Trigonal GeSnS2Te2 from first principles

This crystal was built from HfSnS2Te2 (P-3m1; itself made from HfS2 by substitution) by replacing Hf by Ge.

Structure relaxed by r2SCAN+D3(BJ) in the program VASP. Also run on that structure: the hybrid HSE06+D3(BJ) (VASP) and LDA (ABINIT). Relaxed separately: rev-vdW-DF2 (VASP).

Computing times, on virtual CPUs of a shared AMD EPYC server
Method | k-points | One run
r2SCAN+D3(BJ) (VASP) | 11×11×3 | not given
rev-vdW-DF2 (VASP) | 11×11×3 | not given
LDA (ABINIT) | 11×11×3 | 14 min on 4 CPUs
r2SCAN (GPAW) | 11×11×3 | not given
HSE06+D3(BJ) (VASP) | 12×12×4 | not given
One run is the wall time to compute the 6-atom cell from scratch, at fixed geometry with those k-points, plus any analysis of its bands, orbitals and charges, which differs between methods. HSE06+D3(BJ) (VASP) takes its exact exchange from every second k-point along each axis.

The formation energy's elemental references include the S8 molecule. Optical values are for the mean permittivity over polarisations, from direct transitions, broadened by 0.1 eV or more, and lack excitons, local fields and phonons. They have a k-mesh of their own (18×18×6), which can leave them a few per cent off. Free electrons have Gaussian fillings of 0.2 eV here, and an assumed damping of 0.1 eV. In tests on known metals, the reflectance of orange or red light was typically 5 points off, but up to 30 in coloured ones such as copper and gold. In tests on known crystals, the index and extinction at 193 nm were typically 0.1 off, and at times 0.6. HSE06+D3(BJ) tends to make a metal's bands too wide and its moments too large, so a GGA is often nearer to measurement. The density of states is a broadened average over interpolated bands, and can be 20% or more from the value at the Fermi level itself.

The crystal is trigonal, P-3m1 (No. 164), with a = 3.750 Å, c = 12.736 Å. Its sites are S 2d (1/3, 2/3, 0.1131); Sn 1a (0, 0, 0); Te 2d (2/3, 1/3, 0.3649); Ge 1b (0, 0, 1/2).

Property | r2SCAN+D3(BJ) | HSE06+D3(BJ) | rev-vdW-DF2 | LDA
Formation energy (eV/atom) | −0.231 | n/a | −0.211 | n/a
Volume per atom (Å³) | 25.86 | n/a | 25.55 | n/a
Reflectance at 589 nm (%) | 34.8 | n/a | 45.8 | n/a
Refractive index at 589 nm | 3.00 | n/a | 2.78 | n/a
Extinction coefficient at 193 nm | 2.28 | n/a | 2.03 | n/a
Density of states at E_F (states/eV per atom) | 0.34 | 0.25 | 0.50 | 0.41

It has no band gap in r2SCAN+D3(BJ), and the states at the Fermi level are mainly Te p. It has none in HSE06+D3(BJ) either. VdW-DF2 in the program VASP disagrees on the volume per atom, giving 29.48 Å³.